Relaxed structures: Ti8C2N3

One point defect at a time was put into Ti8C2N3: N vacancy (site 2 of 2); Ti vacancy (next to 1 C and 3 N). The perfect cell has 26 atoms. Its lattice was held, and the atoms relaxed.

A neutral N vacancy (site 2 of 2) in Ti8C2N3 (C2/m), 26-atom cell, relaxed in r2SCAN:
25
Lattice="0 -6.0441 0 -5.2393 3.022 0.0035 -1.7152 -3.022 -9.7261" pbc="T T T"
N -1.722 -3.024 -9.723
Ti -6.082 -4.593 -8.49
Ti -3.431 -3.07 -8.527
Ti -3.51 -6.012 -8.441
Ti -6.116 -1.45 -8.438
C -5.219 -3.026 -7.367
N -2.596 -4.558 -7.294
C -5.213 -0.004 -7.217
Ti -1.683 -6.012 -6.147
Ti -4.316 -4.472 -6.146
Ti -1.762 -3.07 -6.061
Ti -4.349 -1.571 -6.094
N -3.47 -3.024 -4.864
Ti -2.635 -4.469 -3.588
Ti -5.159 -3.011 -3.612
Ti -2.629 -1.563 -3.615
Ti -5.241 -0.001 -3.528
C -1.738 -6.038 -2.5
N -4.358 -4.532 -2.429
C -1.739 -3.016 -2.362
N -4.358 -1.504 -2.429
Ti -0.842 -1.447 -1.273
Ti -3.475 -0.001 -1.33
Ti -0.848 -4.585 -1.246
Ti -3.558 -3.011 -1.245

A neutral N vacancy (site 2 of 2) in Ti8C2N3 (C2/m), 26-atom cell, relaxed in PBEsol:
25
Lattice="0 -6.0033 0 -5.2006 3.0016 0.0036 -1.7024 -3.0016 -9.6551" pbc="T T T"
N -1.71 -2.998 -9.65
Ti -3.406 -3.056 -8.461
Ti -3.481 -5.968 -8.388
Ti -6.04 -4.56 -8.422
Ti -6.074 -1.442 -8.379
C -5.181 -3.005 -7.306
N -2.577 -4.526 -7.24
C -5.173 -0.003 -7.171
Ti -1.673 -5.968 -6.093
Ti -4.28 -4.444 -6.098
Ti -4.315 -1.558 -6.055
Ti -1.748 -3.056 -6.02
N -3.444 -2.998 -4.831
Ti -2.619 -4.441 -3.563
Ti -5.117 -2.993 -3.583
Ti -2.612 -1.553 -3.584
Ti -5.2 0 -3.511
C -1.726 -5.998 -2.479
N -4.326 -1.492 -2.411
N -4.326 1.5 -2.411
C -1.726 -2.997 -2.347
Ti -0.832 -1.439 -1.263
Ti -3.452 0 -1.311
Ti -0.839 -4.555 -1.241
Ti -3.535 -2.993 -1.239

A neutral Ti vacancy (next to 1 C and 3 N) in Ti8C2N3 (C2/m), 26-atom cell, relaxed in r2SCAN:
25
Lattice="0 -6.0441 0 -5.2393 3.022 0.0035 -1.7152 -3.022 -9.7261" pbc="T T T"
N -1.713 -3.022 -9.71
Ti -3.484 -6.044 -8.457
Ti -6.113 -4.623 -8.389
Ti -3.343 -3.022 -8.416
Ti -6.113 -1.421 -8.389
N -2.604 -7.474 -7.341
C -5.148 -6.044 -7.25
N -2.604 -4.614 -7.341
C -5.197 -3.022 -7.316
Ti -1.715 -6.044 -6.207
Ti -4.261 -4.458 -6.13
Ti -4.261 -1.586 -6.13
N -3.509 -3.022 -4.827
Ti -2.655 -4.463 -3.62
Ti -5.216 -3.022 -3.607
Ti -2.655 -1.581 -3.62
Ti -5.251 0 -3.545
C -1.763 0 -2.462
C -1.751 -3.022 -2.411
N -4.371 -1.502 -2.432
N -4.371 1.502 -2.432
Ti -0.854 -4.587 -1.267
Ti -3.57 -3.022 -1.255
Ti -0.854 -1.457 -1.267
Ti -3.482 0 -1.321

A neutral Ti vacancy (next to 1 C and 3 N) in Ti8C2N3 (C2/m), 26-atom cell, relaxed in PBEsol:
25
Lattice="0 -6.0033 0 -5.2006 3.0016 0.0036 -1.7024 -3.0016 -9.6551" pbc="T T T"
N -1.702 -3.002 -9.64
Ti -3.466 -6.003 -8.396
Ti -3.322 -3.002 -8.355
Ti -6.075 -4.59 -8.331
Ti -6.075 -1.414 -8.331
N -2.586 -7.429 -7.281
N -2.586 -4.577 -7.281
C -5.162 -3.002 -7.267
C -5.124 -6.003 -7.186
Ti -1.707 -6.003 -6.158
Ti -4.234 -4.429 -6.084
Ti -4.234 -1.574 -6.084
N -3.473 -3.002 -4.801
Ti -2.631 -4.432 -3.596
Ti -5.165 -3.002 -3.575
Ti -2.631 -1.571 -3.596
Ti -5.211 0 -3.525
C -1.745 -6.003 -2.452
C -1.735 -3.002 -2.385
N -4.335 -1.491 -2.418
N -4.335 1.491 -2.418
Ti -0.842 -4.557 -1.257
Ti -0.842 -1.446 -1.257
Ti -3.453 0 -1.311
Ti -3.543 -3.002 -1.247
